Relaxed structures: La3AgGeS7

One point defect at a time was put into La3AgGeS7: Ag-on-S antisite (site 2 of 3); S vacancy (site 3 of 3); La vacancy. The perfect cell has 24 atoms. Its lattice was held, and the atoms relaxed.

La3AgGeS7 (P63), relaxed in PBE (VASP):
{"group": "P6_3", "cell": {"a": 10.497, "c": 5.898}, "sites": [["Ag", "2a", 0, 0, 0.4113], ["Ge", "2b", "1/3", "2/3", 0.5397], ["La", "6c", 0.1236, 0.3585, 0.9546], ["S", "2b", "1/3", "2/3", 0.1657], ["S", "6c", 0.0913, 0.2654, 0.439], ["S", "6c", 0.11, 0.589, 0.6933]]}

La3AgGeS7 (P63), relaxed in revPBE+D3(BJ) (CP2K):
{"group": "P6_3", "cell": {"a": 10.294, "c": 5.816}, "sites": [["Ag", "2a", 0, 0, 0.3891], ["Ge", "2b", "1/3", "2/3", 0.5395], ["La", "6c", 0.1289, 0.3603, 0.9601], ["S", "2b", "1/3", "2/3", 0.1637], ["S", "6c", 0.0966, 0.2703, 0.4433], ["S", "6c", 0.1051, 0.583, 0.6916]]}

A neutral Ag-on-S antisite (site 2 of 3) in La3AgGeS7 (P63), 24-atom cell, relaxed in PBE (VASP):
24
Lattice="0 0 -5.8975 5.2487 -9.091 0 -5.2487 -9.091 0" pbc="T T T"
Ge 0.005 -12.105 -5.732
S -2.011 -12.684 -4.861
S 0.274 -10.039 -4.854
S -0.026 -6.11 -4.936
S 1.556 -13.415 -4.747
Ag -5.221 -9.089 -3.456
S 2.941 -8.266 -3.322
S -3.412 -7.456 -3.267
S 0.42 -2.413 -3.267
La -0.631 -14.906 -3.243
La 2.724 -11.196 -3.224
La -2.138 -10.197 -3.134
Ge -0.045 -6.106 -2.716
S 0.004 -12.115 -2.048
S -1.635 -4.724 -1.861
S 1.904 -5.38 -1.819
S -0.445 -8.13 -1.743
Ag -5.026 -9.17 -0.486
S -0.458 -15.801 -0.36
S 3.399 -10.631 -0.361
La 2.144 -7.984 -0.289
La 0.447 -3.363 -0.265
Ag -2.487 -10.093 -0.197
La -2.78 -6.81 -0.232

A neutral Ag-on-S antisite (site 2 of 3) in La3AgGeS7 (P63), 24-atom cell, relaxed in revPBE+D3(BJ) (CP2K):
24
Lattice="0 0 -5.8164 5.1468 -8.9145 0 -5.1468 -8.9145 0" pbc="T T T"
Ge 0.023 -11.886 -5.631
S -0.019 -5.996 -4.858
S -1.984 -12.507 -4.778
S 0.229 -9.811 -4.773
S 1.604 -13.156 -4.67
Ag -5.105 -8.923 -3.702
S 2.876 -8.055 -3.257
La -0.573 -14.598 -3.162
S -3.287 -7.335 -3.192
S 0.378 -2.409 -3.192
La 2.631 -10.941 -3.14
La -2.12 -10.062 -3.021
Ge -0.043 -5.976 -2.666
S 0.011 -11.884 -2.008
S 1.882 -5.208 -1.792
S -1.655 -4.644 -1.823
S -0.381 -8.005 -1.725
Ag -4.946 -8.983 -0.752
S -0.424 -15.436 -0.344
S 3.271 -10.412 -0.34
La 2.109 -7.773 -0.242
La -2.692 -6.734 -0.188
La 0.397 -3.29 -0.209
Ag -2.473 -9.927 -0.124

A neutral S vacancy (site 3 of 3) in La3AgGeS7 (P63), 24-atom cell, relaxed in PBE (VASP):
23
Lattice="0 0 -5.8975 5.2487 -9.091 0 -5.2487 -9.091 0" pbc="T T T"
Ge -0.35 -12.282 -5.551
S 0.054 -6.025 -4.919
S 1.603 -13.448 -4.822
S 0.35 -10.128 -4.813
S 0.549 -2.453 -3.366
Ag 0.006 -0.06 -3.419
La 2.604 -11.237 -3.294
S 2.981 -8.236 -3.32
La -0.475 -14.902 -3.236
La -2.046 -10.16 -3.189
S -3.377 -7.527 -3.248
Ge 0.034 -6.019 -2.71
S -0.088 -12.163 -1.986
S -0.343 -8.043 -1.792
S 1.984 -5.308 -1.817
S -1.587 -4.726 -1.834
Ag -5.2 -9.068 -0.466
S 3.394 -10.646 -0.415
S -0.428 -15.738 -0.342
S -2.906 -9.982 -0.306
La 2.14 -7.982 -0.264
La 0.484 -3.228 -0.334
La -2.697 -6.905 -0.218

A neutral S vacancy (site 3 of 3) in La3AgGeS7 (P63), 24-atom cell, relaxed in revPBE+D3(BJ) (CP2K):
23
Lattice="0 0 -5.8164 5.1468 -8.9145 0 -5.1468 -8.9145 0" pbc="T T T"
Ge -0.344 -12.048 -5.458
S 0.048 -5.926 -4.868
S 1.633 -13.169 -4.773
S 0.325 -9.891 -4.754
Ag 0.003 -0.038 -3.446
S 2.889 -8.033 -3.257
S 0.492 -2.439 -3.287
La -0.461 -14.564 -3.209
La 2.556 -10.995 -3.206
S -3.271 -7.37 -3.19
La -2.017 -10.015 -3.144
Ge 0.024 -5.914 -2.679
S -0.065 -11.913 -1.936
S -0.313 -7.939 -1.784
S 1.963 -5.163 -1.81
S -1.603 -4.649 -1.816
Ag -5.1 -8.896 -0.538
S 3.287 -10.455 -0.382
S -0.41 -15.387 -0.343
S -2.825 -9.84 -0.29
La 2.104 -7.802 -0.251
La 0.457 -3.201 -0.273
La -2.619 -6.808 -0.201

A neutral La vacancy in La3AgGeS7 (P63), 24-atom cell, spin-polarized, relaxed in PBE (VASP):
23
Lattice="0 0 -5.8975 5.2487 -9.091 0 -5.2487 -9.091 0" pbc="T T T"
Ge 0.037 -12.177 -5.7
S 0.248 -10.057 -4.948
S -1.919 -12.858 -4.769
S -0.001 -6.051 -4.831
S 1.623 -13.418 -4.743
Ag 4.346 -9.866 -3.744
S 2.884 -8.019 -3.318
La -0.536 -14.841 -3.156
S 0.679 -2.508 -3.221
La -2.027 -10.278 -3.128
S -3.575 -7.672 -2.984
Ge -0.006 -6.005 -2.613
S -0.035 -12.161 -1.991
S -0.372 -8.049 -1.752
S 1.975 -5.334 -1.75
S -1.555 -4.694 -1.727
Ag -5.067 -8.952 -1.449
S -0.366 -15.787 -0.313
S 3.799 -10.309 -0.266
S -2.908 -9.875 -0.247
La 2.123 -7.911 -0.225
La -2.677 -6.853 -0.184
La 0.613 -3.282 -0.146

A neutral La vacancy in La3AgGeS7 (P63), 24-atom cell, spin-polarized, relaxed in revPBE+D3(BJ) (CP2K):
23
Lattice="0 0 -5.8164 5.1468 -8.9145 0 -5.1468 -8.9145 0" pbc="T T T"
Ge 0.129 -11.887 -5.626
S -1.839 -12.631 -4.763
S 0.262 -9.792 -4.813
S 0.001 -5.954 -4.787
S 1.741 -13.065 -4.642
Ag 4.134 -9.77 -3.703
S 2.817 -7.826 -3.229
S 0.616 -2.539 -3.15
La -0.448 -14.503 -3.094
La -2.004 -10.124 -3.061
S -3.475 -7.54 -2.986
Ge -0.032 -5.884 -2.588
S 0.173 -11.822 -1.986
S 1.947 -5.178 -1.753
S -1.618 -4.603 -1.752
S -0.357 -7.925 -1.735
Ag -5.033 -8.803 -1.461
S -0.354 -15.442 -0.272
S 3.582 -10.192 -0.329
S -2.901 -9.724 -0.216
La 2.095 -7.73 -0.208
La -2.624 -6.767 -0.135
La 0.523 -3.242 -0.129
